Relaxed structures: In4P2AsSb

In In4P2AsSb, one P atom in 8 (site 3 of 3) was replaced by O, Ge or Bi. All runs used one cell of 32 atoms, in which the atoms and the lattice relaxed.

In4P2AsSb (Pmm2), relaxed in r2SCAN (our DFT code):
{"group": "Pmm2", "cell": {"a": 4.325, "b": 17.373, "c": 6.092}, "sites": [["As", "2h", 0.5, 0.12, 0.9991], ["In", "1c", 0.5, 0, 0.7343], ["In", "1d", 0.5, 0.5, 0.7341], ["In", "2g", 0, 0.1223, 0.2505], ["In", "2g", 0, 0.3723, 0.283], ["In", "2h", 0.5, 0.2391, 0.7335], ["P", "1a", 0, 0, 0.4965], ["P", "1b", 0, 0.5, 0.5034], ["P", "2g", 0, 0.2434, 0.4996], ["Sb", "2h", 0.5, 0.3698, 0.0002]]}

In4P2AsSb (Pmm2), relaxed in PBEsol (our DFT code):
{"group": "Pmm2", "cell": {"a": 4.294, "b": 17.336, "c": 6.076}, "sites": [["As", "2h", 0.5, 0.1198, 0.9985], ["In", "1c", 0.5, 0, 0.7331], ["In", "1d", 0.5, 0.5, 0.7355], ["In", "2g", 0, 0.1222, 0.2507], ["In", "2g", 0, 0.3722, 0.2858], ["In", "2h", 0.5, 0.2386, 0.7332], ["P", "1a", 0, 0, 0.4957], ["P", "1b", 0, 0.5, 0.5032], ["P", "2g", 0, 0.2435, 0.499], ["Sb", "2h", 0.5, 0.3696, 0.9991]]}

In4P2AsSb (Pmm2), relaxed in vdW-DF3-opt1 (Quantum ESPRESSO):
{"group": "Pmm2", "cell": {"a": 4.309, "b": 17.391, "c": 6.097}, "sites": [["As", "2h", 0.5, 0.1198, 0.9985], ["In", "1c", 0.5, 0, 0.7328], ["In", "1d", 0.5, 0.5, 0.7361], ["In", "2g", 0, 0.1223, 0.2507], ["In", "2g", 0, 0.3723, 0.2852], ["In", "2h", 0.5, 0.2388, 0.7333], ["P", "1a", 0, 0, 0.4956], ["P", "1b", 0, 0.5, 0.5035], ["P", "2g", 0, 0.2436, 0.499], ["Sb", "2h", 0.5, 0.3696, 0.9993]]}

In4P2AsSb (Pmm2), relaxed in r2SCAN+D3(BJ)-ATM (our DFT code):
{"group": "Pmm2", "cell": {"a": 4.309, "b": 17.307, "c": 6.067}, "sites": [["As", "2h", 0.5, 0.1199, 0.9992], ["In", "1c", 0.5, 0, 0.734], ["In", "1d", 0.5, 0.5, 0.7342], ["In", "2g", 0, 0.1223, 0.2504], ["In", "2g", 0, 0.3723, 0.2833], ["In", "2h", 0.5, 0.239, 0.7334], ["P", "1a", 0, 0, 0.4965], ["P", "1b", 0, 0.5, 0.5034], ["P", "2g", 0, 0.2434, 0.4995], ["Sb", "2h", 0.5, 0.3698, 0.0001]]}

In4P2AsSb (Pmm2), relaxed in HSE06 (our DFT code):
{"group": "Pmm2", "cell": {"a": 4.318, "b": 17.291, "c": 6.116}, "sites": [["As", "2h", 0.5, 0.1202, 0.9989], ["In", "1c", 0.5, 0, 0.7343], ["In", "1d", 0.5, 0.5, 0.734], ["In", "2g", 0, 0.1223, 0.2505], ["In", "2g", 0, 0.3724, 0.2827], ["In", "2h", 0.5, 0.2395, 0.7335], ["P", "1a", 0, 0, 0.4965], ["P", "1b", 0, 0.5, 0.5035], ["P", "2g", 0, 0.2435, 0.4996], ["Sb", "2h", 0.5, 0.3701, 0.0006]]}

In4P2AsSb (Pmm2), relaxed in HISS (our DFT code):
{"group": "Pmm2", "cell": {"a": 4.287, "b": 17.175, "c": 6.076}, "sites": [["As", "2h", 0.5, 0.1202, 0.9987], ["In", "1c", 0.5, 0, 0.7343], ["In", "1d", 0.5, 0.5, 0.7343], ["In", "2g", 0, 0.1223, 0.2504], ["In", "2g", 0, 0.3724, 0.2829], ["In", "2h", 0.5, 0.2395, 0.7336], ["P", "1a", 0, 0, 0.4963], ["P", "1b", 0, 0.5, 0.5036], ["P", "2g", 0, 0.2435, 0.4995], ["Sb", "2h", 0.5, 0.37, 0.0007]]}

O substituting for P (site 3 of 3) in In4P2AsSb (Pmm2), 1 in 8, spin-polarized, relaxed in r2SCAN (our DFT code):
{"group": "Amm2", "cell": {"a": 17.287, "b": 8.612, "c": 12.028}, "sites": [["As", "8f", 0.1213, 0.249, 0.9992], ["In", "4c", 0.1229, 0, 0.3739], ["In", "4c", 0.1256, 0, 0.8709], ["In", "4c", 0.3731, 0, 0.361], ["In", "4c", 0.3876, 0, 0.8498], ["In", "4d", 0, 0.2495, 0.1311], ["In", "4e", 0.5, 0.2295, 0.6494], ["In", "8f", 0.2416, 0.2485, 0.1312], ["O", "2b", 0.5, 0, 0.7502], ["P", "2a", 0, 0, 0.2511], ["P", "2a", 0, 0, 0.7505], ["P", "2b", 0.5, 0, 0.2495], ["P", "4c", 0.2448, 0, 0.2505], ["P", "4c", 0.251, 0, 0.7493], ["Sb", "8f", 0.3757, 0.2474, 0.0013]]}

O substituting for P (site 3 of 3) in In4P2AsSb (Pmm2), 1 in 8, spin-polarized, relaxed in PBEsol (our DFT code):
{"group": "Amm2", "cell": {"a": 17.228, "b": 8.574, "c": 11.95}, "sites": [["As", "8f", 0.1213, 0.2488, 0.9991], ["In", "4c", 0.123, 0, 0.3737], ["In", "4c", 0.1258, 0, 0.8704], ["In", "4c", 0.3733, 0, 0.361], ["In", "4c", 0.3876, 0, 0.8496], ["In", "4d", 0, 0.2495, 0.1314], ["In", "4e", 0.5, 0.2296, 0.6493], ["In", "8f", 0.2416, 0.2485, 0.1315], ["O", "2b", 0.5, 0, 0.7498], ["P", "2a", 0, 0, 0.2512], ["P", "2a", 0, 0, 0.7506], ["P", "2b", 0.5, 0, 0.2493], ["P", "4c", 0.245, 0, 0.2506], ["P", "4c", 0.2514, 0, 0.7493], ["Sb", "8f", 0.3756, 0.247, 0.0015]]}

O substituting for P (site 3 of 3) in In4P2AsSb (Pmm2), 1 in 8, spin-polarized, relaxed in r2SCAN+D3(BJ)-ATM (our DFT code):
{"group": "Amm2", "cell": {"a": 17.224, "b": 8.579, "c": 11.975}, "sites": [["As", "8f", 0.1213, 0.2489, 0.9991], ["In", "4c", 0.1229, 0, 0.3739], ["In", "4c", 0.1256, 0, 0.8708], ["In", "4c", 0.3731, 0, 0.361], ["In", "4c", 0.3876, 0, 0.8496], ["In", "4d", 0, 0.2494, 0.1312], ["In", "4e", 0.5, 0.2295, 0.6496], ["In", "8f", 0.2416, 0.2485, 0.1312], ["O", "2b", 0.5, 0, 0.7501], ["P", "2a", 0, 0, 0.2511], ["P", "2a", 0, 0, 0.7505], ["P", "2b", 0.5, 0, 0.2494], ["P", "4c", 0.2448, 0, 0.2505], ["P", "4c", 0.2511, 0, 0.7493], ["Sb", "8f", 0.3757, 0.2472, 0.0014]]}

Ge substituting for P (site 3 of 3) in In4P2AsSb (Pmm2), 1 in 8, spin-polarized, relaxed in r2SCAN (our DFT code):
{"group": "Amm2", "cell": {"a": 17.456, "b": 8.676, "c": 12.165}, "sites": [["As", "8f", 0.1197, 0.2498, 0.0008], ["Ge", "2b", 0.5, 0, 0.7465], ["In", "4c", 0.1206, 0, 0.8753], ["In", "4c", 0.1222, 0, 0.3751], ["In", "4c", 0.3689, 0, 0.8522], ["In", "4c", 0.3723, 0, 0.3613], ["In", "4d", 0, 0.2498, 0.1331], ["In", "4e", 0.5, 0.2435, 0.1326], ["In", "8f", 0.239, 0.2494, 0.1334], ["P", "2a", 0, 0, 0.2522], ["P", "2a", 0, 0, 0.7513], ["P", "2b", 0.5, 0, 0.2508], ["P", "4c", 0.2398, 0, 0.7499], ["P", "4c", 0.2436, 0, 0.2514], ["Sb", "8f", 0.3694, 0.2458, 0.0001]]}

Ge substituting for P (site 3 of 3) in In4P2AsSb (Pmm2), 1 in 8, spin-polarized, relaxed in PBEsol (our DFT code):
{"group": "Amm2", "cell": {"a": 17.401, "b": 8.648, "c": 12.105}, "sites": [["As", "8f", 0.1196, 0.2499, 0.0007], ["Ge", "2b", 0.5, 0, 0.746], ["In", "4c", 0.1204, 0, 0.8753], ["In", "4c", 0.1222, 0, 0.3748], ["In", "4c", 0.3686, 0, 0.8516], ["In", "4c", 0.3723, 0, 0.361], ["In", "4d", 0, 0.2496, 0.1337], ["In", "4e", 0.5, 0.2425, 0.1325], ["In", "8f", 0.2387, 0.2491, 0.1338], ["P", "2a", 0, 0, 0.2523], ["P", "2a", 0, 0, 0.7513], ["P", "2b", 0.5, 0, 0.2512], ["P", "4c", 0.2397, 0, 0.7498], ["P", "4c", 0.2438, 0, 0.2515], ["Sb", "8f", 0.3693, 0.2456, 0.0002]]}

Ge substituting for P (site 3 of 3) in In4P2AsSb (Pmm2), 1 in 8, spin-polarized, relaxed in r2SCAN+D3(BJ)-ATM (our DFT code):
{"group": "Amm2", "cell": {"a": 17.392, "b": 8.641, "c": 12.115}, "sites": [["As", "8f", 0.1197, 0.2497, 0.0008], ["Ge", "2b", 0.5, 0, 0.7463], ["In", "4c", 0.1205, 0, 0.8754], ["In", "4c", 0.1222, 0, 0.3752], ["In", "4c", 0.3689, 0, 0.8518], ["In", "4c", 0.3723, 0, 0.3613], ["In", "4d", 0, 0.2498, 0.1333], ["In", "4e", 0.5, 0.2433, 0.1323], ["In", "8f", 0.2389, 0.2493, 0.1335], ["P", "2a", 0, 0, 0.2523], ["P", "2a", 0, 0, 0.7513], ["P", "2b", 0.5, 0, 0.251], ["P", "4c", 0.2397, 0, 0.7498], ["P", "4c", 0.2436, 0, 0.2516], ["Sb", "8f", 0.3693, 0.2456, 0.0002]]}

Bi substituting for P (site 3 of 3) in In4P2AsSb (Pmm2), 1 in 8, relaxed in r2SCAN (our DFT code):
{"group": "Amm2", "cell": {"a": 17.603, "b": 8.706, "c": 12.278}, "sites": [["As", "8f", 0.1187, 0.2499, 0.001], ["Bi", "2b", 0.5, 0, 0.7534], ["In", "4c", 0.1176, 0, 0.8767], ["In", "4c", 0.1212, 0, 0.3755], ["In", "4c", 0.3546, 0, 0.8634], ["In", "4c", 0.371, 0, 0.3561], ["In", "4d", 0, 0.2499, 0.1337], ["In", "4e", 0.5, 0.2308, 0.1206], ["In", "8f", 0.2363, 0.2498, 0.1343], ["P", "2a", 0, 0, 0.2523], ["P", "2a", 0, 0, 0.7511], ["P", "2b", 0.5, 0, 0.2492], ["P", "4c", 0.234, 0, 0.7488], ["P", "4c", 0.2421, 0, 0.2508], ["Sb", "8f", 0.3659, 0.2486, 0.5004]]}

Bi substituting for P (site 3 of 3) in In4P2AsSb (Pmm2), 1 in 8, relaxed in PBEsol (our DFT code):
{"group": "Amm2", "cell": {"a": 17.539, "b": 8.664, "c": 12.199}, "sites": [["As", "8f", 0.1187, 0.2499, 0.0009], ["Bi", "2b", 0.5, 0, 0.7545], ["In", "4c", 0.1175, 0, 0.8765], ["In", "4c", 0.1212, 0, 0.3753], ["In", "4c", 0.354, 0, 0.8633], ["In", "4c", 0.3712, 0, 0.3559], ["In", "4d", 0, 0.2498, 0.1339], ["In", "4e", 0.5, 0.2309, 0.1208], ["In", "8f", 0.2364, 0.2497, 0.1343], ["P", "2a", 0, 0, 0.2523], ["P", "2a", 0, 0, 0.7509], ["P", "2b", 0.5, 0, 0.2495], ["P", "4c", 0.2336, 0, 0.7485], ["P", "4c", 0.2422, 0, 0.2509], ["Sb", "8f", 0.366, 0.2484, 0.5005]]}

Bi substituting for P (site 3 of 3) in In4P2AsSb (Pmm2), 1 in 8, relaxed in vdW-DF3-opt1 (Quantum ESPRESSO):
{"group": "Amm2", "cell": {"a": 17.597, "b": 8.693, "c": 12.236}, "sites": [["As", "8f", 0.1187, 0.2499, 0.0009], ["Bi", "2b", 0.5, 0, 0.7547], ["In", "4c", 0.1175, 0, 0.8764], ["In", "4c", 0.1213, 0, 0.3752], ["In", "4c", 0.3541, 0, 0.8634], ["In", "4c", 0.3713, 0, 0.3562], ["In", "4d", 0, 0.2498, 0.1339], ["In", "4e", 0.5, 0.2315, 0.1209], ["In", "8f", 0.2365, 0.2497, 0.1342], ["P", "2a", 0, 0, 0.2523], ["P", "2a", 0, 0, 0.7508], ["P", "2b", 0.5, 0, 0.2493], ["P", "4c", 0.2337, 0, 0.7485], ["P", "4c", 0.2424, 0, 0.2508], ["Sb", "8f", 0.366, 0.2485, 0.5005]]}

Bi substituting for P (site 3 of 3) in In4P2AsSb (Pmm2), 1 in 8, relaxed in r2SCAN+D3(BJ)-ATM (our DFT code):
{"group": "Amm2", "cell": {"a": 17.537, "b": 8.67, "c": 12.226}, "sites": [["As", "8f", 0.1186, 0.2499, 0.0009], ["Bi", "2b", 0.5, 0, 0.7536], ["In", "4c", 0.1176, 0, 0.8767], ["In", "4c", 0.1212, 0, 0.3755], ["In", "4c", 0.3545, 0, 0.8633], ["In", "4c", 0.3711, 0, 0.3559], ["In", "4d", 0, 0.2499, 0.1338], ["In", "4e", 0.5, 0.2309, 0.1205], ["In", "8f", 0.2362, 0.2497, 0.1344], ["P", "2a", 0, 0, 0.2523], ["P", "2a", 0, 0, 0.7511], ["P", "2b", 0.5, 0, 0.2494], ["P", "4c", 0.2338, 0, 0.7488], ["P", "4c", 0.242, 0, 0.2509], ["Sb", "8f", 0.3658, 0.2484, 0.5004]]}

Bi substituting for P (site 3 of 3) in In4P2AsSb (Pmm2), 1 in 8, relaxed in HISS (our DFT code):
{"group": "Amm2", "cell": {"a": 17.35, "b": 8.661, "c": 12.195}, "sites": [["As", "8f", 0.1192, 0.2497, 0.0009], ["Bi", "2b", 0.5, 0, 0.7509], ["In", "4c", 0.1183, 0, 0.8764], ["In", "4c", 0.1217, 0, 0.3757], ["In", "4c", 0.3556, 0, 0.8638], ["In", "4c", 0.3717, 0, 0.3586], ["In", "4d", 0, 0.25, 0.6334], ["In", "4e", 0.5, 0.2306, 0.1219], ["In", "8f", 0.2374, 0.2498, 0.1344], ["P", "2a", 0, 0, 0.2522], ["P", "2a", 0, 0, 0.7509], ["P", "2b", 0.5, 0, 0.2491], ["P", "4c", 0.2346, 0, 0.7483], ["P", "4c", 0.2425, 0, 0.251], ["Sb", "8f", 0.3662, 0.25, 0.4994]]}
